Relaxed structures: Ga3Al4PAs6

One point defect at a time was put into Ga3Al4PAs6: Ga vacancy (next to 4 As); Al-on-Ga antisite (next to 2 As and 2 P); As vacancy (site 2 of 6). The perfect cell has 28 atoms. Its lattice was held, and the atoms relaxed.

Ga3Al4PAs6 (Cm), relaxed in r2SCAN:
{"group": "Cm", "cell": {"a": 13.232, "b": 3.991, "c": 11.969, "beta": 95.74}, "sites": [["Al", "2a", 0.0708, 0.5, 0.2835], ["Al", "2a", 0.1412, 0, 0.5722], ["Al", "2a", 0.2191, 0.5, 0.8568], ["Al", "2a", 0.3572, 0.5, 0.431], ["As", "2a", 0.0353, 0, 0.3918], ["As", "2a", 0.1065, 0.5, 0.6806], ["As", "2a", 0.1795, 0, 0.9626], ["As", "2a", 0.2504, 0.5, 0.251], ["As", "2a", 0.3212, 0, 0.5393], ["As", "2a", 0.4641, 0, 0.1034], ["Ga", "2a", 0.2856, 0, 0.1422], ["Ga", "2a", 0.4277, 0, 0.7203], ["Ga", "2a", 0.4982, 0.5, 0.9941], ["P", "2a", 0.3931, 0.5, 0.8212]]}

Ga3Al4PAs6 (Cm), relaxed in PBEsol:
{"group": "Cm", "cell": {"a": 13.217, "b": 3.987, "c": 11.956, "beta": 95.74}, "sites": [["Al", "2a", 0.0707, 0.5, 0.2832], ["Al", "2a", 0.141, 0, 0.5722], ["Al", "2a", 0.2195, 0.5, 0.8568], ["Al", "2a", 0.3571, 0.5, 0.4312], ["As", "2a", 0.0352, 0, 0.3916], ["As", "2a", 0.1063, 0.5, 0.6809], ["As", "2a", 0.1794, 0, 0.9627], ["As", "2a", 0.2506, 0.5, 0.2509], ["As", "2a", 0.3213, 0, 0.5399], ["As", "2a", 0.4639, 0, 0.1029], ["Ga", "2a", 0.2857, 0, 0.1423], ["Ga", "2a", 0.4276, 0, 0.7207], ["Ga", "2a", 0.4981, 0.5, 0.9937], ["P", "2a", 0.3934, 0.5, 0.8211]]}

Ga3Al4PAs6 (Cm), relaxed in r2SCAN+D4:
{"group": "Cm", "cell": {"a": 13.185, "b": 3.977, "c": 11.926, "beta": 95.74}, "sites": [["Al", "2a", 0.0708, 0.5, 0.2835], ["Al", "2a", 0.1411, 0, 0.5722], ["Al", "2a", 0.2191, 0.5, 0.8568], ["Al", "2a", 0.3572, 0.5, 0.431], ["As", "2a", 0.0353, 0, 0.3918], ["As", "2a", 0.1065, 0.5, 0.6807], ["As", "2a", 0.1795, 0, 0.9626], ["As", "2a", 0.2505, 0.5, 0.251], ["As", "2a", 0.3212, 0, 0.5394], ["As", "2a", 0.4641, 0, 0.1033], ["Ga", "2a", 0.2857, 0, 0.1422], ["Ga", "2a", 0.4277, 0, 0.7204], ["Ga", "2a", 0.4982, 0.5, 0.994], ["P", "2a", 0.3932, 0.5, 0.8212]]}

A neutral Ga vacancy (next to 4 As) in Ga3Al4PAs6 (Cm), 28-atom cell, relaxed in r2SCAN:
27
Lattice="6.6162 1.9957 0.0014 0 7.9828 0 -1.2004 3.9914 11.9087" pbc="T T T"
Ga -0.001 0.042 0.037
Ga 0.049 3.954 0.046
As 4.123 2.023 0.224
As 4.213 5.988 0.457
Al 3.549 3.948 1.644
Al 3.555 8.047 1.621
P 1.211 3.989 2.129
P 1.206 7.986 2.112
Ga 0.639 1.988 3.337
Ga 0.628 5.992 3.324
As 4.831 3.976 3.775
As 4.818 8.001 3.766
Al 4.221 5.986 5.064
Al 4.24 9.979 5.101
As 1.804 5.984 5.504
As 1.817 9.971 5.519
Al 1.203 3.99 6.833
Al 1.231 7.969 6.852
As 5.395 5.99 7.237
As 5.418 9.978 7.265
Al 4.818 7.975 8.585
Al 4.767 11.983 8.557
As 2.35 4.025 9.013
As 2.379 7.923 9.06
Ga 1.795 9.976 10.25
As -0.447 5.979 10.658
As -0.614 9.983 10.692

A neutral Ga vacancy (next to 4 As) in Ga3Al4PAs6 (Cm), 28-atom cell, relaxed in PBEsol:
27
Lattice="6.6087 1.9936 0.0016 0 7.9743 0 -1.1986 3.9872 11.8956" pbc="T T T"
Ga 0.007 0.052 0.022
Ga 0.069 3.935 0.034
As 4.104 2.035 0.119
As 4.222 5.98 0.425
Al 3.552 3.935 1.618
Al 3.554 8.055 1.577
P 1.218 3.979 2.127
P 1.209 7.984 2.1
Ga 0.646 1.984 3.348
Ga 0.63 5.988 3.309
As 4.81 8 3.735
As 4.825 3.966 3.762
Al 4.209 5.986 5.046
Al 4.231 9.963 5.103
As 1.79 5.982 5.5
As 1.808 9.95 5.552
Al 1.21 3.996 6.859
Al 1.222 7.942 6.897
As 5.383 5.986 7.226
As 5.383 9.964 7.288
Al 4.788 7.95 8.604
Al 4.726 11.985 8.565
As 2.304 4.147 9.082
As 2.347 7.792 9.141
Ga 1.824 9.967 10.178
As -0.353 5.966 10.621
As -0.591 9.973 10.675

A neutral Ga vacancy (next to 4 As) in Ga3Al4PAs6 (Cm), 28-atom cell, relaxed in r2SCAN+D4:
27
Lattice="6.5925 1.9885 0.0014 0 7.9541 0 -1.1961 3.9771 11.8663" pbc="T T T"
Ga 0.006 0.042 0.033
Ga 0.056 3.938 0.042
As 4.112 2.021 0.204
As 4.204 5.966 0.445
Al 3.541 3.934 1.632
Al 3.547 8.021 1.604
P 1.211 3.973 2.122
P 1.206 7.959 2.103
Ga 0.639 1.98 3.331
Ga 0.627 5.971 3.31
As 4.801 7.974 3.745
As 4.813 3.96 3.76
Al 4.203 5.967 5.042
Al 4.222 9.941 5.084
As 1.794 5.964 5.485
As 1.807 9.931 5.513
Al 1.199 3.98 6.817
Al 1.221 7.933 6.843
As 5.373 5.968 7.207
As 5.386 9.942 7.247
Al 4.738 11.946 8.531
Al 4.79 7.94 8.558
As 2.327 4.051 9.002
As 2.359 7.854 9.054
Ga 1.799 9.94 10.193
As -0.425 5.957 10.609
As -0.604 9.947 10.651

A neutral Al-on-Ga antisite (next to 2 As and 2 P) in Ga3Al4PAs6 (Cm), 28-atom cell, relaxed in r2SCAN:
28
Lattice="6.6162 1.9957 0.0014 0 7.9828 0 -1.2004 3.9914 11.9087" pbc="T T T"
Ga 0.016 3.99 0.069
Ga 0.018 7.985 0.068
As 4.199 1.995 0.446
As 4.196 5.987 0.448
Al 3.544 3.989 1.705
Al 3.543 7.985 1.707
P 1.199 3.99 2.13
P 1.198 7.984 2.13
Ga 0.62 1.996 3.333
Al 0.621 5.987 3.331
As 4.822 3.992 3.805
As 4.825 7.982 3.803
Al 4.232 5.988 5.098
Al 4.233 9.977 5.095
As 1.81 5.987 5.485
As 1.812 9.979 5.489
Al 1.208 3.993 6.779
Al 1.208 7.982 6.778
As 5.42 5.987 7.244
As 5.42 9.978 7.243
Al 4.82 7.983 8.531
Al 4.82 11.974 8.533
As 2.404 3.991 8.922
As 2.404 7.983 8.922
Ga 1.808 5.987 10.216
Ga 1.808 9.978 10.217
As -0.6 5.988 10.674
As -0.6 9.978 10.677

A neutral Al-on-Ga antisite (next to 2 As and 2 P) in Ga3Al4PAs6 (Cm), 28-atom cell, relaxed in PBEsol:
28
Lattice="6.6087 1.9936 0.0016 0 7.9743 0 -1.1986 3.9872 11.8956" pbc="T T T"
Ga 0.016 3.985 0.072
Ga 0.018 7.976 0.07
As 4.196 1.993 0.443
As 4.192 5.981 0.446
Al 3.536 3.985 1.703
Al 3.535 7.977 1.705
P 1.195 3.983 2.128
P 1.194 7.979 2.127
Ga 0.621 1.994 3.325
Al 0.622 5.981 3.321
As 4.82 3.988 3.798
As 4.821 7.974 3.797
Al 4.229 5.982 5.092
Al 4.23 9.967 5.09
As 1.809 5.98 5.475
As 1.809 9.969 5.477
Al 1.208 3.988 6.77
Al 1.208 7.974 6.768
As 5.415 5.981 7.238
As 5.414 9.968 7.237
Al 4.814 7.974 8.526
Al 4.815 11.961 8.528
As 2.399 3.986 8.914
As 2.399 7.975 8.913
Ga 1.806 5.981 10.204
Ga 1.805 9.967 10.206
As -0.598 5.981 10.668
As -0.597 9.967 10.672

A neutral Al-on-Ga antisite (next to 2 As and 2 P) in Ga3Al4PAs6 (Cm), 28-atom cell, relaxed in r2SCAN+D4:
28
Lattice="6.5925 1.9885 0.0014 0 7.9541 0 -1.1961 3.9771 11.8663" pbc="T T T"
Ga 0.016 3.975 0.069
Ga 0.017 7.956 0.068
As 4.184 1.988 0.444
As 4.181 5.966 0.446
Al 3.532 3.975 1.699
Al 3.53 7.956 1.701
P 1.194 3.975 2.123
P 1.194 7.956 2.123
Ga 0.619 1.989 3.32
Al 0.619 5.965 3.318
As 4.805 3.977 3.791
As 4.808 7.954 3.789
Al 4.217 5.967 5.079
Al 4.218 9.941 5.077
As 1.804 5.965 5.465
As 1.805 9.943 5.469
Al 1.204 3.978 6.755
Al 1.204 7.953 6.754
As 5.401 5.966 7.218
As 5.4 9.943 7.217
Al 4.802 7.954 8.502
Al 4.803 11.931 8.503
As 2.395 3.976 8.891
As 2.394 7.955 8.89
Ga 1.801 5.966 10.179
Ga 1.801 9.942 10.181
As -0.598 5.966 10.637
As -0.598 9.942 10.639

A neutral As vacancy (site 2 of 6) in Ga3Al4PAs6 (Cm), 28-atom cell, relaxed in r2SCAN:
27
Lattice="6.6162 1.9957 0.0014 0 7.9828 0 -1.2004 3.9914 11.9087" pbc="T T T"
Ga 0.068 7.968 0.048
As 4.186 5.981 0.416
As 4.245 1.957 0.518
Al 3.537 3.995 1.71
Al 3.573 7.918 1.8
P 1.173 4.014 2.085
P 1.209 7.966 2.15
Ga 0.614 2.003 3.336
Ga 0.609 5.979 3.373
As 4.815 3.952 3.824
As 4.799 7.83 3.992
Al 4.183 9.951 5.117
Al 4.315 5.761 5.429
As 1.818 5.995 5.545
As 1.712 10.137 5.557
Al 1.241 8.044 6.762
Al 0.832 4.178 6.893
As 5.449 9.99 7.214
Al 4.739 12.13 8.204
Al 5.046 7.894 8.424
As 2.336 4.021 8.864
As 2.558 7.926 8.869
Ga 1.844 9.956 10.144
Ga 1.87 5.986 10.255
As -0.638 10.036 10.466
As -0.548 5.994 10.664
Ga 5.417 10.034 11.881

A neutral As vacancy (site 2 of 6) in Ga3Al4PAs6 (Cm), 28-atom cell, relaxed in PBEsol:
27
Lattice="6.6087 1.9936 0.0016 0 7.9743 0 -1.1986 3.9872 11.8956" pbc="T T T"
Ga 0.081 7.957 0.05
As 4.18 5.976 0.407
As 4.25 1.949 0.525
Al 3.528 3.992 1.709
Al 3.571 7.903 1.813
P 1.162 4.011 2.074
P 1.206 7.957 2.156
Ga 0.613 2.004 3.332
Ga 0.608 5.97 3.371
As 4.81 3.953 3.825
As 4.794 7.805 4.014
Al 4.174 9.942 5.121
Al 4.326 5.74 5.472
As 1.819 5.989 5.541
As 1.697 10.159 5.559
Al 1.24 8.046 6.747
Al 0.773 4.2 6.899
As 5.441 9.981 7.221
Al 4.734 12.153 8.168
Al 5.064 7.838 8.386
As 2.328 4.017 8.84
As 2.572 7.901 8.85
Ga 1.852 9.937 10.116
Ga 1.873 5.972 10.248
As -0.634 10.031 10.435
As -0.545 5.983 10.646
Ga 5.41 10.027 11.853

A neutral As vacancy (site 2 of 6) in Ga3Al4PAs6 (Cm), 28-atom cell, relaxed in r2SCAN+D4:
27
Lattice="6.5925 1.9885 0.0014 0 7.9541 0 -1.1961 3.9771 11.8663" pbc="T T T"
Ga 0.072 7.939 0.048
As 4.171 5.96 0.412
As 4.234 1.948 0.52
Al 3.524 3.981 1.704
Al 3.562 7.887 1.799
P 1.166 4 2.073
P 1.205 7.937 2.145
Ga 0.61 1.998 3.323
Ga 0.606 5.956 3.362
As 4.796 3.938 3.811
As 4.781 7.797 3.986
Al 4.164 9.915 5.102
Al 4.3 5.735 5.422
As 1.81 5.974 5.527
As 1.7 10.11 5.54
Al 1.236 8.019 6.737
Al 0.808 4.172 6.877
As 5.428 9.955 7.192
Al 4.722 12.097 8.167
Al 5.039 7.85 8.384
As 2.327 4.007 8.829
As 2.557 7.891 8.834
Ga 1.843 9.916 10.102
Ga 1.867 5.963 10.222
As -0.633 10.002 10.421
As -0.545 5.972 10.624
Ga 5.396 10.001 11.832
